Relaxed structures: Nb4Co4Sn3Pb

In Nb4Co4Sn3Pb, one Sn atom in 6 was replaced by Al, As or Bi. All runs used one cell of 24 atoms, in which the atoms and the lattice relaxed.

Al substituting for Sn in Nb4Co4Sn3Pb (P-43m), 1 in 6, relaxed in PBEsol (VASP):
{"group": "I-4m2", "cell": {"a": 8.332, "c": 11.781}, "sites": [["Al", "2c", 0, 0.5, 0.25], ["Co", "8i", 0, 0.2518, 0.8769], ["Co", "8i", 0, 0.2571, 0.374], ["Nb", "2a", 0, 0, 0], ["Nb", "2b", 0, 0, 0.5], ["Nb", "4f", 0, 0.5, 0.0035], ["Nb", "8h", 0.2463, 0.2537, 0.25], ["Pb", "4e", 0, 0, 0.2501], ["Sn", "2d", 0, 0.5, 0.75], ["Sn", "8g", 0.2499, 0.2499, 0.5]]}

As substituting for Sn in Nb4Co4Sn3Pb (P-43m), 1 in 6, relaxed in PBEsol (VASP):
{"group": "I-4m2", "cell": {"a": 8.321, "c": 11.762}, "sites": [["As", "2c", 0, 0.5, 0.25], ["Co", "8i", 0, 0.2526, 0.8765], ["Co", "8i", 0, 0.2619, 0.3715], ["Nb", "2a", 0, 0, 0], ["Nb", "2b", 0, 0, 0.5], ["Nb", "4f", 0, 0.5, 0.0024], ["Nb", "8h", 0.2475, 0.2525, 0.25], ["Pb", "4e", 0, 0, 0.2507], ["Sn", "2d", 0, 0.5, 0.75], ["Sn", "8g", 0.2494, 0.2494, 0.5]]}

Bi substituting for Sn in Nb4Co4Sn3Pb (P-43m), 1 in 6, spin-polarized, relaxed in PBEsol (VASP):
{"group": "I-4m2", "cell": {"a": 8.384, "c": 11.857}, "sites": [["Bi", "2d", 0, 0.5, 0.75], ["Co", "8i", 0, 0.2509, 0.6226], ["Co", "8i", 0, 0.2539, 0.1243], ["Nb", "2a", 0, 0, 0], ["Nb", "2b", 0, 0, 0.5], ["Nb", "4f", 0, 0.5, 0.0026], ["Nb", "8h", 0.2472, 0.2528, 0.25], ["Pb", "4e", 0, 0, 0.2498], ["Sn", "2c", 0, 0.5, 0.25], ["Sn", "8g", 0.2497, 0.2497, 0]]}
